Relaxed structures: In2AlN3

One point defect at a time was put into In2AlN3: Al vacancy; Al-on-In antisite (site 1 of 2); O interstitial. The perfect cell has 24 atoms. Its lattice was held, and the atoms relaxed.

A neutral Al vacancy in In2AlN3 (P3m1), 24-atom cell, spin-polarized, relaxed in r2SCAN (VASP):
{"group": "P3m1", "cell": {"a": 6.761, "c": 8.388}, "sites": [["Al", "3d", 0.5007, 0.0014, 0.9971], ["In", "1b", "1/3", "2/3", 0.6844], ["In", "1c", "2/3", "1/3", 0.316], ["In", "3d", 0.1688, 0.3376, 0.3244], ["In", "3d", 0.3448, 0.1724, 0.6726], ["N", "1a", 0, 0, 0.7287], ["N", "1b", "1/3", "2/3", 0.4327], ["N", "1c", "2/3", "1/3", 0.0584], ["N", "3d", 0.196, 0.3921, 0.0726], ["N", "3d", 0.3355, 0.1677, 0.4174], ["N", "3d", 0.5011, 0.0022, 0.7768]]}

A neutral Al vacancy in In2AlN3 (P3m1), 24-atom cell, spin-polarized, relaxed in PBEsol (VASP):
{"group": "P3m1", "cell": {"a": 6.753, "c": 8.366}, "sites": [["Al", "3d", 0.5009, 0.0018, 0.9972], ["In", "1b", "1/3", "2/3", 0.684], ["In", "1c", "2/3", "1/3", 0.3166], ["In", "3d", 0.1687, 0.3375, 0.3235], ["In", "3d", 0.3408, 0.1704, 0.6732], ["N", "1a", 0, 0, 0.7351], ["N", "1b", "1/3", "2/3", 0.4321], ["N", "1c", "2/3", "1/3", 0.0585], ["N", "3d", 0.196, 0.3921, 0.0727], ["N", "3d", 0.3351, 0.1676, 0.4169], ["N", "3d", 0.5013, 0.0026, 0.7753]]}

A neutral Al-on-In antisite (site 1 of 2) in In2AlN3 (P3m1), 24-atom cell, relaxed in r2SCAN (VASP):
{"group": "P3m1", "cell": {"a": 6.761, "c": 8.388}, "sites": [["Al", "1a", 0, 0, 0.9998], ["Al", "1b", "1/3", "2/3", 0.6804], ["Al", "3d", 0.0065, 0.5033, 0.9907], ["In", "1c", "2/3", "1/3", 0.3135], ["In", "3d", 0.1702, 0.3403, 0.3283], ["In", "3d", 0.3347, 0.1673, 0.6763], ["N", "1a", 0, 0, 0.7772], ["N", "1b", "1/3", "2/3", 0.4502], ["N", "1c", "2/3", "1/3", 0.0483], ["N", "3d", 0.0287, 0.5144, 0.7654], ["N", "3d", 0.168, 0.3359, 0.0635], ["N", "3d", 0.3359, 0.168, 0.4194]]}

A neutral Al-on-In antisite (site 1 of 2) in In2AlN3 (P3m1), 24-atom cell, relaxed in PBEsol (VASP):
{"group": "P3m1", "cell": {"a": 6.753, "c": 8.366}, "sites": [["Al", "1a", 0, 0, 0.0006], ["Al", "1b", "1/3", "2/3", 0.6797], ["Al", "3d", 0.0061, 0.503, 0.9915], ["In", "1c", "2/3", "1/3", 0.3139], ["In", "3d", 0.1701, 0.3401, 0.3281], ["In", "3d", 0.3347, 0.1674, 0.6762], ["N", "1a", 0, 0, 0.7766], ["N", "1b", "1/3", "2/3", 0.4487], ["N", "1c", "2/3", "1/3", 0.049], ["N", "3d", 0.0279, 0.514, 0.7649], ["N", "3d", 0.1679, 0.3357, 0.0638], ["N", "3d", 0.3358, 0.1679, 0.4193]]}

A neutral O interstitial in In2AlN3 (P3m1), 24-atom cell, relaxed in r2SCAN (VASP):
25
Lattice="6.7614 0 0 -3.3807 5.8556 0 0 0 8.3883" pbc="T T T"
Al 1.656 2.873 0.016
O 2.692 1.227 0.483
N -0.058 1.914 0.528
N -1.758 4.754 0.512
N 1.605 4.86 0.513
N 3.432 2.528 0.758
In -0.013 1.916 2.693
In -1.691 4.904 2.692
In 1.659 4.882 2.696
In 3.393 2.063 2.887
N -0.021 3.871 3.498
N 1.699 0.993 3.551
N 5.056 0.968 3.556
N 3.368 4.033 3.638
In 0 3.755 5.615
In 1.69 0.899 5.705
In 5.053 0.872 5.699
In 3.377 3.866 5.763
N -0.016 5.696 6.446
N 1.69 2.85 6.54
N 5.063 2.828 6.512
N 3.374 5.819 6.546
Al -0.091 5.521 8.282
Al -1.645 2.922 8.367
Al 3.341 5.806 8.386

A neutral O interstitial in In2AlN3 (P3m1), 24-atom cell, relaxed in PBEsol (VASP):
25
Lattice="6.7531 0 0 -3.3765 5.8483 0 0 0 8.3662" pbc="T T T"
Al 1.644 2.878 0.02
Al 3.34 5.799 0.005
O 2.677 1.215 0.49
N -0.058 1.91 0.528
N -1.764 4.743 0.514
N 1.607 4.853 0.514
N 3.417 2.503 0.76
In -0.008 1.914 2.687
In -1.683 4.904 2.685
In 1.659 4.878 2.69
In 3.396 2.073 2.887
N 1.705 0.997 3.54
N 5.054 0.968 3.544
N -0.019 3.867 3.485
N 3.368 4.04 3.631
In -0.002 3.75 5.596
In 1.689 0.901 5.687
In 5.049 0.87 5.679
In 3.372 3.865 5.749
N -0.015 5.69 6.419
N 1.687 2.849 6.516
N 5.056 2.824 6.488
N 3.373 5.816 6.525
Al -1.65 2.908 8.35
Al -0.091 5.503 8.259
